Relaxed structures: WMoN2

In WMoN2, one W atom in 8 was replaced by Ti, Mn or Zr. All runs used one cell of 32 atoms, in which the atoms and the lattice relaxed.

Ti substituting for W in WMoN2 (P63/mmc), 1 in 8, relaxed in PBE (VASP):
{"group": "P-3m1", "cell": {"a": 5.713, "c": 11.492}, "sites": [["Mo", "2c", 0, 0, 0.2526], ["Mo", "6i", 0.0019, 0.5009, 0.2507], ["N", "2d", "1/3", "2/3", 0.6268], ["N", "2d", "1/3", "2/3", 0.8709], ["N", "6i", 0.1664, 0.3327, 0.3732], ["N", "6i", 0.1667, 0.3334, 0.1288], ["Ti", "1b", 0, 0, 0.5], ["W", "1a", 0, 0, 0], ["W", "3e", 0, 0.5, 0], ["W", "3f", 0, 0.5, 0.5]]}

Mn substituting for W in WMoN2 (P63/mmc), 1 in 8, spin-polarized, relaxed in PBE (VASP):
{"group": "P-3m1", "cell": {"a": 5.705, "c": 11.496}, "sites": [["Mn", "1b", 0, 0, 0.5], ["Mo", "2c", 0, 0, 0.2539], ["Mo", "6i", 0.0036, 0.5018, 0.2505], ["N", "2d", "1/3", "2/3", 0.6267], ["N", "2d", "1/3", "2/3", 0.871], ["N", "6i", 0.1665, 0.3331, 0.1287], ["N", "6i", 0.1684, 0.3367, 0.3713], ["W", "1a", 0, 0, 0], ["W", "3e", 0, 0.5, 0], ["W", "3f", 0, 0.5, 0.5]]}

Zr substituting for W in WMoN2 (P63/mmc), 1 in 8, relaxed in PBE (VASP):
{"group": "P-3m1", "cell": {"a": 5.738, "c": 11.558}, "sites": [["Mo", "2c", 0, 0, 0.2489], ["Mo", "6i", 0.0013, 0.5006, 0.2489], ["N", "2d", "1/3", "2/3", 0.6276], ["N", "2d", "1/3", "2/3", 0.8714], ["N", "6i", 0.1668, 0.3337, 0.1275], ["N", "6i", 0.1695, 0.3391, 0.3682], ["W", "1a", 0, 0, 0], ["W", "3e", 0, 0.5, 0], ["W", "3f", 0, 0.5, 0.5], ["Zr", "1b", 0, 0, 0.5]]}
